Relaxed structures from a DFT study of Pt on Si's site in Si3N4 (P63/m)

They can include metastable forms and reference structures, such as a clean host or a free molecule. Learned potentials proposed many of the starting structures, and made any amorphous part.

A periodic cell (N48PtSi35, charge -2), relaxed in DD-RSH-CAM:
84
Lattice="3.8028 -6.5866 5.8122 -7.6055 0 5.8122 -3.8028 -6.5866 -5.8122" pbc="T T T"
N -2.798 -8.721 -2.186
N -2.341 -4.541 -2.16
Si -3.991 -4.015 -2.213
N -6.409 -6.47 -2.1
N -1.218 -10.987 -0.974
N -1.483 -6.734 -0.754
Si -3.547 -9.304 -0.731
N -5.143 -8.555 -0.711
N -9.044 -6.771 -0.722
Si -6.229 -5.441 -0.722
Si -1.565 -5.021 -0.722
N -4.793 -4.464 -0.694
N -1.385 -1.959 -0.745
N 0.103 -8.467 0.525
N -7.597 -8.753 0.696
N -2.7 -8.806 0.738
Si -6 -8.096 0.729
Si -8.987 -7.706 0.73
Si -1.345 -7.664 0.694
N -6.193 -6.378 0.749
N -2.392 -4.575 0.739
Si -4.002 -3.929 0.722
N -3.812 -2.213 0.723
Si -2.23 -1.521 0.709
Pt -0.32 -10.335 1.054
Si -2.504 -12.145 2.214
Si -5.413 -11.644 2.19
N -3.813 -10.991 2.172
Si -3.576 -9.283 2.174
N -5.152 -8.543 2.176
N -8.998 -6.768 2.185
N -1.453 -6.769 2.183
Si -6.202 -5.426 2.191
Si 1.422 -5.388 2.192
Si -9.158 -5.026 2.186
Si -1.57 -5.046 2.189
N -7.55 -4.375 2.221
N -4.788 -4.434 2.177
N 0.015 -4.364 2.191
Si -7.384 -2.662 2.182
Si 0.207 -2.644 2.182
N -1.388 -1.953 2.18
N -0.987 -11.547 2.461
N -6.232 -11.173 3.634
Si -7.852 -10.48 3.637
N -7.599 -8.753 3.59
N -2.761 -8.793 3.615
N -0.029 -8.827 3.628
Si -6.008 -8.097 3.639
Si 1.557 -8.13 3.592
Si -1.374 -7.756 3.616
Si -8.982 -7.719 3.628
N -6.178 -6.364 3.646
N 1.312 -6.425 3.58
N -2.421 -4.604 3.634
Si -4.002 -3.912 3.615
N -6.576 -2.153 3.636
N -3.811 -2.215 3.619
Si -5.166 -1.134 3.642
Si -2.224 -1.547 3.658
Si 1.347 -5.44 5.036
Si -5.41 -11.611 5.11
N -3.785 -10.972 5.073
Si -3.568 -9.269 5.077
N -5.105 -8.498 5.059
N -1.447 -6.806 5.074
Si -6.19 -5.387 5.084
Si -1.613 -5.078 5.091
N -7.575 -4.36 5.105
N -4.799 -4.372 5.058
N -0.051 -4.406 5.091
Si -7.395 -2.641 5.083
N -2.768 -8.771 6.538
Si -5.937 -8.001 6.504
Si -1.376 -7.745 6.532
N 1.301 -6.415 6.504
N -6.077 -6.276 6.534
N -2.439 -4.618 6.538
Si -4.006 -3.884 6.518
N -6.594 -2.141 6.541
N -6.086 -11.117 6.574
N -4.8 -4.363 7.944
N -5.144 -8.514 7.974
N -1.422 -6.79 7.985

A periodic cell (N48PtSi35, charge -3, net moment 1 μB), relaxed in DD-RSH-CAM:
84
Lattice="3.8028 -6.5866 5.8122 -7.6055 0 5.8122 -3.8028 -6.5866 -5.8122" pbc="T T T"
N -2.85 -8.611 -2.238
N -2.362 -4.588 -2.168
N -6.242 -6.443 -2.148
N -1.75 -10.583 -1.055
Si -3.367 -9.447 -0.765
N -5.116 -8.617 -0.73
N -8.978 -6.802 -0.74
N -1.42 -6.77 -0.725
Si -6.158 -5.449 -0.735
Si -1.566 -5.062 -0.718
N -4.742 -4.455 -0.678
N -1.363 -1.97 -0.728
Pt -0.211 -10.754 0.284
N -7.574 -8.779 0.717
N -2.79 -8.733 0.739
N 0.037 -8.654 0.705
Si -5.951 -8.135 0.7
Si -1.354 -7.754 0.729
Si -8.945 -7.722 0.727
N -6.149 -6.395 0.736
Si -3.968 -3.93 0.743
N -3.791 -2.211 0.726
Si -2.212 -1.505 0.72
N -2.376 -4.604 0.752
N -3.823 -11.001 2.148
Si -2.413 -12.022 2.217
Si -5.404 -11.673 2.173
Si -3.576 -9.289 2.159
N -5.166 -8.571 2.187
N -8.95 -6.785 2.182
N -1.408 -6.787 2.196
Si -6.171 -5.449 2.191
Si 1.44 -5.393 2.217
Si -9.11 -5.059 2.199
Si -1.558 -5.071 2.204
N -4.786 -4.417 2.185
N 0.027 -4.365 2.221
Si -7.375 -2.683 2.191
Si 0.213 -2.633 2.173
N -1.391 -1.983 2.161
N -7.511 -4.393 2.256
N -1.101 -11.067 2.379
N -6.199 -11.216 3.613
Si -0.194 -10.542 3.621
N -2.79 -8.761 3.62
N -7.598 -8.74 3.615
Si -6.005 -8.115 3.641
Si 1.589 -8.127 3.622
Si -1.374 -7.779 3.617
Si -8.983 -7.719 3.63
N 1.393 -6.41 3.632
N -2.472 -4.666 3.627
Si -4.015 -3.911 3.642
N -6.562 -2.169 3.641
N -3.782 -2.217 3.625
Si -5.146 -1.159 3.633
N 0.009 -8.805 3.655
N -6.139 -6.377 3.655
Si -2.17 -1.555 3.668
Si -7.837 -10.458 3.809
N -3.711 -10.987 5.027
Si -5.331 -11.639 5.078
Si -3.576 -9.277 5.073
N -5.14 -8.542 5.087
N -1.458 -6.848 5.084
Si -6.194 -5.423 5.11
Si 1.207 -5.432 5.06
Si -1.72 -5.134 5.102
N -0.199 -4.475 5.125
N -7.577 -4.381 5.117
N -4.816 -4.377 5.099
Si -7.377 -2.663 5.089
N -2.773 -8.793 6.543
Si -6.013 -8.098 6.541
Si -1.377 -7.777 6.537
N 1.382 -6.381 6.526
N -6.571 -2.147 6.532
N -5.912 -11.165 6.564
N -6.113 -6.336 6.565
N -2.502 -4.692 6.557
Si -4.022 -3.902 6.586
N -5.137 -8.538 8.001
N -1.4 -6.822 7.979
N -4.782 -4.381 8.035

A periodic cell (N48PtSi35, charge -4), relaxed in DD-RSH-CAM:
84
Lattice="3.8028 -6.5866 5.8122 -7.6055 0 5.8122 -3.8028 -6.5866 -5.8122" pbc="T T T"
N -2.879 -8.55 -2.253
N -2.368 -4.591 -2.177
N -6.254 -6.449 -2.133
N -1.787 -10.45 -1.177
Si -3.329 -9.452 -0.775
N -8.972 -6.813 -0.751
N -5.116 -8.624 -0.723
N -1.416 -6.766 -0.726
Si -6.179 -5.45 -0.729
Si -1.565 -5.063 -0.728
N -4.754 -4.466 -0.691
N -1.375 -1.971 -0.717
Pt -0.365 -11 0.158
N -7.569 -8.779 0.713
N -2.785 -8.72 0.742
Si -5.946 -8.135 0.704
Si -1.331 -7.752 0.74
Si -8.943 -7.722 0.724
N -6.156 -6.395 0.742
N -2.377 -4.606 0.748
Si -3.979 -3.951 0.736
N -3.811 -2.241 0.728
Si -2.24 -1.526 0.735
N 0.051 -8.602 0.761
Si -2.416 -12.046 2.218
Si -5.382 -11.663 2.17
N -3.804 -10.997 2.162
Si -3.565 -9.286 2.156
N -5.154 -8.557 2.192
N -8.932 -6.787 2.178
N -1.431 -6.772 2.211
Si -6.191 -5.448 2.195
Si 1.457 -5.376 2.241
Si -9.148 -5.065 2.166
Si -1.547 -5.061 2.208
N -7.54 -4.392 2.228
N -4.785 -4.436 2.19
N 0.037 -4.353 2.222
Si -7.387 -2.68 2.19
Si 0.208 -2.618 2.174
N -1.406 -2.003 2.169
N -1.083 -11.109 2.354
N -6.161 -11.178 3.593
Si -0.201 -10.545 3.599
N -2.785 -8.771 3.627
N -7.582 -8.732 3.613
Si -5.997 -8.108 3.649
Si 1.586 -8.107 3.628
Si -1.377 -7.772 3.622
Si -8.975 -7.719 3.631
N -2.44 -4.643 3.639
Si -3.998 -3.918 3.64
N -6.566 -2.176 3.64
N -3.784 -2.221 3.617
Si -5.149 -1.165 3.628
N 0.006 -8.802 3.663
N -6.144 -6.366 3.665
N 1.425 -6.39 3.654
Si -2.171 -1.56 3.678
Si -7.829 -10.46 3.79
Si -5.366 -11.651 5.074
N -3.736 -10.988 5.055
Si -3.584 -9.277 5.079
N -5.137 -8.524 5.098
N -1.468 -6.848 5.087
Si -6.186 -5.41 5.123
Si 1.375 -5.397 5.121
Si -1.655 -5.123 5.108
N -7.577 -4.373 5.112
N -4.802 -4.374 5.094
Si -7.388 -2.655 5.091
N -0.128 -4.493 5.17
N -6.022 -11.24 6.54
N -2.774 -8.794 6.547
Si -1.373 -7.775 6.537
N -2.47 -4.677 6.549
N -6.574 -2.141 6.529
Si -6.028 -8.071 6.556
N 1.279 -6.44 6.581
N -6.076 -6.301 6.577
Si -3.999 -3.906 6.577
N -5.137 -8.53 8.009
N -1.414 -6.821 7.981
N -4.753 -4.384 8.021

A periodic cell (N48PtSi35, net moment 2 μB), relaxed in DD-RSH-CAM:
84
Lattice="3.8028 -6.5866 5.8122 -7.6055 0 5.8122 -3.8028 -6.5866 -5.8122" pbc="T T T"
N -2.771 -8.769 -2.183
N -2.392 -4.564 -2.156
N -6.298 -6.44 -2.121
Si -4.015 -3.977 -2.115
N -1.101 -11.112 -0.953
Si -3.553 -9.318 -0.741
N -5.121 -8.554 -0.701
N -9.038 -6.779 -0.723
N -1.48 -6.751 -0.748
Si -6.245 -5.45 -0.703
Si -1.577 -5.024 -0.719
N -4.819 -4.454 -0.667
N -1.384 -1.968 -0.74
N 0.086 -8.495 0.62
N -2.602 -8.922 0.736
N -7.59 -8.768 0.715
Si -5.994 -8.106 0.733
Si -8.984 -7.727 0.726
Si -1.384 -7.635 0.71
N -2.407 -4.589 0.742
N -3.805 -2.211 0.721
Si -2.216 -1.532 0.723
Pt -0.4 -10.32 0.814
N -6.206 -6.389 0.751
Si -4.01 -3.924 0.752
Si -2.492 -12.11 2.219
Si -5.409 -11.666 2.171
N -3.818 -11.007 2.172
Si -3.565 -9.313 2.193
N -5.126 -8.544 2.17
N -9.026 -6.776 2.179
N -1.468 -6.774 2.189
Si -6.225 -5.431 2.19
Si 1.4 -5.406 2.178
Si -9.202 -5.041 2.195
Si -1.582 -5.041 2.193
N -7.598 -4.388 2.193
N -4.815 -4.422 2.193
N 0.009 -4.38 2.185
Si -7.379 -2.678 2.185
Si 0.216 -2.664 2.176
N -1.373 -1.965 2.187
N -1.043 -11.273 2.413
N -6.219 -11.178 3.613
Si -7.815 -10.497 3.582
N -7.594 -8.769 3.619
N -2.761 -8.807 3.63
N -0.022 -8.831 3.59
Si -5.994 -8.098 3.628
Si 1.571 -8.137 3.605
Si -1.382 -7.761 3.625
Si -8.984 -7.731 3.621
N -6.195 -6.374 3.64
N 1.322 -6.428 3.582
N -2.421 -4.602 3.638
Si -4.007 -3.907 3.627
N -6.575 -2.173 3.635
N -3.796 -2.204 3.635
Si -5.172 -1.149 3.64
Si -2.202 -1.547 3.657
Si 1.335 -5.487 5.045
Si -5.422 -11.633 5.082
N -3.811 -10.983 5.093
Si -3.572 -9.279 5.087
N -5.123 -8.518 5.066
N -1.424 -6.813 5.077
Si -6.202 -5.396 5.074
Si -1.608 -5.086 5.085
N -7.589 -4.373 5.095
N -4.809 -4.385 5.064
N -0.024 -4.421 5.088
Si -7.393 -2.655 5.083
N -2.773 -8.779 6.541
Si -5.892 -8.006 6.518
Si -1.378 -7.755 6.536
N 1.361 -6.406 6.53
N -6.115 -6.308 6.525
N -2.435 -4.626 6.53
Si -4.006 -3.898 6.513
N -6.587 -2.161 6.538
N -6.2 -11.136 6.556
N -4.811 -4.388 7.945
N -5.148 -8.534 7.98
N -1.414 -6.803 7.987

A periodic cell (N48PtSi35, charge -2, net moment 2 μB), relaxed in DD-RSH-CAM:
84
Lattice="3.8028 -6.5866 5.8122 -7.6055 0 5.8122 -3.8028 -6.5866 -5.8122" pbc="T T T"
N -2.802 -8.723 -2.178
N -2.367 -4.567 -2.168
N -6.301 -6.437 -2.127
Si -3.991 -3.939 -2.106
N -1.207 -11.032 -1.102
Si -3.58 -9.276 -0.726
N -5.171 -8.559 -0.719
N -8.992 -6.802 -0.748
N -1.462 -6.751 -0.736
Si -6.19 -5.429 -0.72
Si -1.568 -5.036 -0.724
N -1.375 -1.945 -0.739
N -4.762 -4.453 -0.629
Pt -0.404 -10.581 0.725
N -7.594 -8.763 0.699
N -2.788 -8.747 0.727
N 0.023 -8.537 0.728
Si -6.004 -8.094 0.731
Si -8.975 -7.712 0.727
Si -1.388 -7.685 0.73
N -6.187 -6.375 0.746
N -2.373 -4.57 0.748
N -3.793 -2.192 0.739
Si -2.209 -1.494 0.72
Si -3.972 -3.912 0.766
Si -2.471 -12.044 2.233
Si -5.409 -11.656 2.17
N -3.836 -10.98 2.156
Si -3.589 -9.272 2.178
N -5.175 -8.547 2.183
N -8.982 -6.796 2.201
N -1.477 -6.758 2.2
Si -6.198 -5.426 2.192
Si -9.155 -5.058 2.177
Si -1.56 -5.044 2.196
N -7.551 -4.381 2.223
N -4.784 -4.427 2.194
N 0.028 -4.366 2.191
Si -7.391 -2.669 2.181
Si 0.217 -2.647 2.182
N -1.374 -1.952 2.18
N -1.153 -11.114 2.546
N -6.209 -11.2 3.619
Si -7.801 -10.488 3.569
N -7.595 -8.765 3.615
N -2.796 -8.742 3.628
Si -6.01 -8.1 3.647
Si 1.563 -8.125 3.601
Si -8.98 -7.735 3.647
Si -1.381 -7.745 3.623
N -6.173 -6.369 3.645
N 1.304 -6.426 3.571
N -2.412 -4.595 3.639
Si -3.993 -3.909 3.623
N -6.58 -2.159 3.631
N -3.8 -2.211 3.608
Si -2.218 -1.533 3.646
Si -5.167 -1.155 3.626
N -0.017 -8.8 3.667
N -3.749 -10.969 5.044
Si 1.33 -5.447 5.021
Si -5.354 -11.65 5.084
Si -3.587 -9.259 5.079
N -5.154 -8.535 5.086
N -1.422 -6.799 5.085
Si -6.196 -5.402 5.084
Si -1.603 -5.074 5.089
N -7.578 -4.364 5.103
N -4.806 -4.377 5.051
N -0.042 -4.395 5.092
Si -7.393 -2.645 5.083
N -6.043 -11.249 6.537
N -2.776 -8.766 6.538
Si -6.008 -8.055 6.534
Si -1.376 -7.749 6.534
N 1.381 -6.368 6.529
N -6.101 -6.314 6.526
N -2.439 -4.626 6.524
Si -4 -3.889 6.495
N -6.589 -2.139 6.538
N -4.792 -4.378 7.907
N -5.156 -8.537 7.984
N -1.413 -6.798 7.98
Si -6.182 -5.401 7.986

A periodic cell (N48PtSi35, charge -1, net moment 3 μB), relaxed in DD-RSH-CAM:
84
Lattice="3.8028 -6.5866 5.8122 -7.6055 0 5.8122 -3.8028 -6.5866 -5.8122" pbc="T T T"
N -2.794 -8.755 -2.175
N -2.379 -4.573 -2.177
N -6.287 -6.434 -2.137
Si -4.004 -3.962 -2.129
N -1.107 -11.143 -0.979
Si -3.592 -9.279 -0.727
N -5.174 -8.563 -0.718
N -8.993 -6.816 -0.743
N -1.469 -6.753 -0.744
Si -6.205 -5.446 -0.718
Si -1.574 -5.032 -0.73
N -4.782 -4.461 -0.664
N -1.383 -1.957 -0.739
Pt -0.312 -10.408 0.727
N -7.599 -8.78 0.716
N -2.775 -8.764 0.727
N 0.03 -8.478 0.735
Si -6.011 -8.107 0.733
Si -8.98 -7.732 0.727
Si -1.427 -7.647 0.73
N -6.192 -6.388 0.744
N -2.39 -4.58 0.738
N -3.802 -2.206 0.727
Si -2.217 -1.515 0.721
Si -3.991 -3.923 0.75
Si -2.476 -12.064 2.217
Si -5.404 -11.664 2.17
N -3.827 -10.986 2.157
Si -3.595 -9.278 2.182
N -5.178 -8.559 2.185
N -8.985 -6.812 2.199
N -1.487 -6.756 2.205
Si -6.201 -5.439 2.191
Si 1.401 -5.408 2.175
Si -9.152 -5.078 2.184
Si -1.577 -5.038 2.195
N -7.558 -4.392 2.217
N -4.79 -4.436 2.189
N 0.015 -4.373 2.185
Si -7.388 -2.68 2.182
Si 0.211 -2.657 2.18
N -1.377 -1.961 2.18
N -1.09 -11.169 2.428
N -6.202 -11.203 3.621
Si -7.803 -10.527 3.588
N -7.605 -8.796 3.649
N -2.793 -8.764 3.627
N -0.025 -8.818 3.632
Si -6.015 -8.114 3.646
Si 1.561 -8.133 3.606
Si -1.389 -7.752 3.626
Si -8.985 -7.75 3.645
N -6.186 -6.384 3.645
N 1.301 -6.427 3.576
N -2.413 -4.592 3.642
Si -3.999 -3.913 3.625
N -6.583 -2.169 3.632
N -3.802 -2.213 3.611
Si -2.22 -1.539 3.644
Si -5.171 -1.163 3.625
Si 1.325 -5.476 5.039
Si -5.351 -11.672 5.076
N -3.758 -10.981 5.052
Si -3.585 -9.272 5.082
N -5.156 -8.541 5.088
N -1.422 -6.805 5.082
Si -6.201 -5.401 5.076
Si -1.602 -5.077 5.088
N -7.586 -4.371 5.096
N -4.807 -4.386 5.059
N -0.028 -4.4 5.089
Si -7.397 -2.652 5.082
N -6.055 -11.265 6.535
N -2.778 -8.775 6.538
Si -5.961 -8.022 6.536
Si -1.379 -7.754 6.533
N 1.363 -6.39 6.533
N -6.103 -6.305 6.524
N -2.437 -4.631 6.53
Si -4.006 -3.906 6.512
N -6.593 -2.153 6.538
N -4.804 -4.397 7.942
N -5.158 -8.541 7.984
N -1.412 -6.804 7.981

A periodic cell (N48PtSi35, charge -1, net moment 3 μB), relaxed in HSE06:
84
Lattice="3.8028 -6.5866 5.8122 -7.6055 0 5.8122 -3.8028 -6.5866 -5.8122" pbc="T T T"
N -2.788 -8.752 -2.173
N -2.38 -4.571 -2.175
N -6.288 -6.438 -2.141
Si -4.005 -3.961 -2.135
N -1.111 -11.146 -0.975
Si -3.587 -9.282 -0.726
N -5.171 -8.566 -0.718
N -8.993 -6.807 -0.745
N -1.468 -6.75 -0.741
Si -6.206 -5.449 -0.722
Si -1.574 -5.028 -0.728
N -4.782 -4.464 -0.668
N -1.378 -1.96 -0.741
Pt -0.329 -10.396 0.727
N -7.601 -8.778 0.716
N -2.782 -8.756 0.728
N 0.036 -8.476 0.738
Si -6.01 -8.111 0.733
Si -8.976 -7.722 0.727
Si -1.428 -7.649 0.732
N -6.194 -6.391 0.74
N -2.39 -4.579 0.74
Si -3.993 -3.925 0.749
N -3.802 -2.209 0.726
Si -2.213 -1.523 0.72
Si -2.481 -12.07 2.211
Si -5.408 -11.661 2.167
N -3.829 -10.989 2.154
Si -3.591 -9.281 2.183
N -5.175 -8.561 2.185
N -8.985 -6.805 2.202
N -1.486 -6.752 2.205
Si -6.205 -5.444 2.189
Si 1.402 -5.41 2.179
Si -9.16 -5.072 2.184
Si -1.577 -5.033 2.198
N -7.562 -4.395 2.216
N -4.795 -4.439 2.187
N 0.017 -4.373 2.187
Si -7.381 -2.683 2.182
Si 0.219 -2.657 2.181
N -1.372 -1.965 2.179
N -1.096 -11.171 2.423
N -6.204 -11.201 3.62
Si -7.804 -10.523 3.596
N -7.602 -8.793 3.649
N -2.787 -8.764 3.628
N -0.023 -8.817 3.635
Si -6.012 -8.116 3.646
Si 1.565 -8.138 3.605
Si -8.98 -7.746 3.647
Si -1.384 -7.75 3.625
N -6.187 -6.386 3.644
N 1.3 -6.431 3.578
N -2.418 -4.59 3.643
Si -4.004 -3.913 3.622
N -6.578 -2.168 3.631
N -3.802 -2.213 3.608
Si -2.216 -1.545 3.642
Si -5.168 -1.159 3.624
Si 1.32 -5.482 5.044
Si -5.359 -11.664 5.077
N -3.762 -10.984 5.051
Si -3.579 -9.275 5.081
N -5.149 -8.544 5.087
N -1.423 -6.802 5.082
Si -6.204 -5.405 5.077
Si -1.606 -5.075 5.089
N -7.585 -4.37 5.098
N -4.813 -4.385 5.058
N -0.03 -4.403 5.092
Si -7.39 -2.651 5.084
N -6.074 -11.257 6.536
N -2.773 -8.777 6.537
Si -5.952 -8.026 6.535
Si -1.375 -7.752 6.532
N 1.361 -6.4 6.533
N -6.099 -6.308 6.528
N -2.446 -4.629 6.529
Si -4.013 -3.903 6.511
N -6.586 -2.148 6.539
N -4.806 -4.393 7.947
N -5.15 -8.544 7.985
N -1.412 -6.801 7.98

A periodic cell (N48PtSi35, charge -2, net moment 2 μB), relaxed in HSE06:
84
Lattice="3.8028 -6.5866 5.8122 -7.6055 0 5.8122 -3.8028 -6.5866 -5.8122" pbc="T T T"
N -2.798 -8.718 -2.176
N -2.371 -4.561 -2.162
N -6.303 -6.439 -2.138
Si -3.994 -3.934 -2.114
N -1.206 -11.034 -1.092
Si -3.576 -9.277 -0.726
N -5.17 -8.56 -0.721
N -8.994 -6.792 -0.748
N -1.457 -6.749 -0.729
Si -6.189 -5.43 -0.73
Si -1.566 -5.032 -0.721
N -1.368 -1.95 -0.739
N -4.76 -4.455 -0.635
Pt -0.417 -10.593 0.725
N -7.597 -8.76 0.698
N -2.79 -8.74 0.727
N 0.025 -8.556 0.735
Si -6.003 -8.097 0.731
Si -8.973 -7.701 0.728
Si -1.382 -7.691 0.733
N -6.19 -6.376 0.738
N -2.374 -4.567 0.749
N -3.793 -2.198 0.739
Si -2.207 -1.505 0.719
Si -3.977 -3.917 0.766
Si -2.473 -12.04 2.222
Si -5.415 -11.653 2.166
N -3.843 -10.98 2.15
Si -3.583 -9.274 2.179
N -5.171 -8.551 2.182
N -8.985 -6.785 2.202
N -1.473 -6.754 2.2
Si -6.201 -5.434 2.19
Si 1.425 -5.405 2.178
Si -9.164 -5.047 2.179
Si -1.559 -5.039 2.198
N -7.552 -4.384 2.223
N -4.789 -4.433 2.194
N 0.031 -4.365 2.193
Si -7.383 -2.672 2.182
Si 0.225 -2.647 2.183
N -1.369 -1.957 2.179
N -1.154 -11.111 2.538
N -6.213 -11.194 3.615
Si -7.803 -10.483 3.575
N -7.595 -8.76 3.614
N -2.793 -8.739 3.628
Si -6.005 -8.105 3.646
Si 1.569 -8.125 3.603
Si -8.977 -7.727 3.649
Si -1.376 -7.744 3.622
N -6.175 -6.374 3.645
N 1.304 -6.426 3.578
N -2.415 -4.59 3.639
Si -4 -3.91 3.622
N -6.573 -2.159 3.632
N -3.801 -2.212 3.606
Si -2.217 -1.536 3.643
Si -5.163 -1.148 3.626
N -0.012 -8.797 3.67
N -3.751 -10.972 5.042
Si 1.328 -5.449 5.032
Si -5.362 -11.639 5.082
Si -3.581 -9.262 5.078
N -5.15 -8.539 5.087
N -1.424 -6.795 5.083
Si -6.198 -5.411 5.088
Si -1.607 -5.07 5.089
N -7.575 -4.366 5.105
N -4.812 -4.38 5.051
N -0.045 -4.394 5.092
Si -7.385 -2.647 5.085
N -6.053 -11.23 6.536
N -2.77 -8.768 6.538
Si -6.006 -8.067 6.537
Si -1.372 -7.747 6.531
N 1.374 -6.383 6.531
N -6.104 -6.324 6.531
N -2.448 -4.621 6.523
Si -4.009 -3.886 6.494
N -6.583 -2.134 6.539
N -4.794 -4.376 7.911
N -5.148 -8.54 7.986
N -1.413 -6.795 7.977

A periodic cell (N48PtSi35, charge -3, atomic moments summing to 0.7 μB), relaxed in r2SCAN:
84
Lattice="3.8028 -6.5866 5.8122 -7.6055 0 5.8122 -3.8028 -6.5866 -5.8122" pbc="T T T"
N -2.79 -8.725 -2.18
N -6.191 -6.419 -2.198
N -2.342 -4.582 -2.141
N -1.15 -10.998 -0.89
N -8.968 -6.804 -0.757
Si -6.134 -5.421 -0.769
N -4.707 -4.47 -0.75
Si -3.569 -9.27 -0.716
N -5.175 -8.579 -0.738
N -1.391 -6.79 -0.715
Si -1.554 -5.07 -0.713
N -1.355 -1.949 -0.725
N -7.583 -8.766 0.704
N -2.807 -8.72 0.714
Si -1.366 -7.763 0.741
Si -8.954 -7.709 0.726
N -6.154 -6.387 0.705
N -2.367 -4.595 0.742
Si -3.962 -3.937 0.686
N -3.789 -2.211 0.729
Si -2.208 -1.504 0.721
N 0.011 -8.699 0.787
Si -5.956 -8.127 0.751
Pt -0.232 -10.823 1.193
N -4.005 -11.057 2.099
N -4.768 -4.432 2.149
Si -2.581 -12.004 2.193
Si -3.385 -9.433 2.219
N -5.122 -8.61 2.178
N -8.977 -6.791 2.196
N -1.425 -6.773 2.194
Si -6.171 -5.451 2.167
Si 1.411 -5.432 2.176
Si -1.561 -5.066 2.192
Si -9.148 -5.044 2.185
N -7.519 -4.402 2.236
N 0.027 -4.379 2.189
Si -7.381 -2.693 2.192
Si 0.233 -2.661 2.184
N -1.366 -1.983 2.166
N -1.764 -10.554 2.545
Si -0.211 -10.486 3.468
N -6.269 -11.243 3.633
N -7.583 -8.78 3.617
Si -5.968 -8.146 3.611
Si 1.575 -8.117 3.624
Si -8.957 -7.743 3.648
Si -1.384 -7.724 3.649
N -6.144 -6.4 3.623
N 1.354 -6.409 3.601
N -2.418 -4.613 3.634
Si -3.998 -3.919 3.605
N -6.573 -2.184 3.647
N -3.791 -2.209 3.6
Si -2.199 -1.538 3.627
Si -5.174 -1.174 3.625
Si -7.848 -10.501 3.662
N -0.008 -8.762 3.686
N -2.869 -8.586 3.691
Si -5.315 -11.647 5.039
N -3.707 -10.97 4.978
N -4.835 -4.378 5.041
Si -3.594 -9.243 5.085
N -5.184 -8.58 5.099
N -1.396 -6.781 5.112
Si -6.197 -5.448 5.075
Si 1.367 -5.415 5.052
Si -1.608 -5.067 5.098
N -7.565 -4.392 5.119
N -0.041 -4.39 5.087
Si -7.384 -2.674 5.096
N -5.92 -11.17 6.495
N -2.776 -8.786 6.547
Si -1.375 -7.769 6.531
N -6.123 -6.372 6.528
N 1.363 -6.38 6.538
N -2.525 -4.673 6.503
Si -4.047 -3.885 6.509
N -6.566 -2.15 6.54
Si -6.032 -8.136 6.55
N -5.145 -8.554 8.007
N -1.464 -6.835 7.983
Si -1.736 -5.116 7.97
N -4.822 -4.381 7.953
